Computed properties of MoPt7 (I4/mmm)

The starting structure is a calculated one from the Alexandria database (agm005548085).

How was it computed?
VASP relaxed the cell in r2SCAN, with PBE PAW potentials (Mo_sv, Pt), a 450 eV cutoff, Gaussian smearing of 0.1 eV. A copy was also relaxed with PBEsol (VASP) and the machine-learned potential MACE-MPA-0.

Computing times, on virtual CPUs of a shared Intel Xeon server
Method | k-points | One run
r2SCAN (VASP) | 9×9×9 | not given
r2SCAN (GPAW) | 9×9×9 | 21 min on 8 CPUs
PBEsol (VASP) | 9×9×9 | not given
OFR2 (VASP) | 9×9×9 | not given
SCAN (VASP) | 9×9×9 | not given
MACE-MPA-0 | n/a | under 1 s on 1 CPU
PBEsol+DMFT (w2dynamics) | 10×10×10 | not given
One run is the wall time to compute the 8-atom cell from scratch, at fixed geometry with those k-points, plus any analysis of its bands, orbitals and charges, which differs between methods. DMFT's k-points and times are for primitive cells, which can have fewer atoms, and one run covers its bands and all the iterations of its loop.

The density of states is a broadened average over interpolated bands, and can be 20% or more from the value at the Fermi level itself.

Where are the atoms?
The crystal is tetragonal, I4/mmm (No. 139), with a = 3.937 Å, c = 15.805 Å. Its sites are Mo 2a (0, 0, 0); Pt 2b (0, 0, 1/2), 4e (0, 0, 0.2527), 8g (0, 1/2, 0.1205).

What does the calculation predict?
Property | Method and value
Formation energy (eV/atom) | r2SCAN gives −0.158, PBEsol gives −0.163, MACE-MPA-0 gives −0.170
Volume per atom (Å³) | r2SCAN gives 15.31, PBEsol gives 15.00, MACE-MPA-0 gives 15.62
Bulk modulus (GPa) | MACE-MPA-0 gives 262
Density of states at E_F (states/eV per atom) | r2SCAN gives 1.15, PBEsol gives 1.20

It has no band gap in r2SCAN, and the states at the Fermi level are mainly Pt d and Mo d. The tight-binding model GFN1-xTB disagrees on the volume per atom, giving 17.75 Å³. Dynamical mean-field theory (PBEsol+DMFT in w2dynamics; U = 3.2 eV and J = 0.53 eV on Mo d) describes the paramagnet at 600 K. Such results depend on U and J. The paramagnet is a Fermi liquid. It has a mass enhancement of 1.1 and no large unscreened d moment.

What is known of its stability?
At 0 K, MACE-MPA-0 finds no imaginary vibration in a supercell of 32 atoms.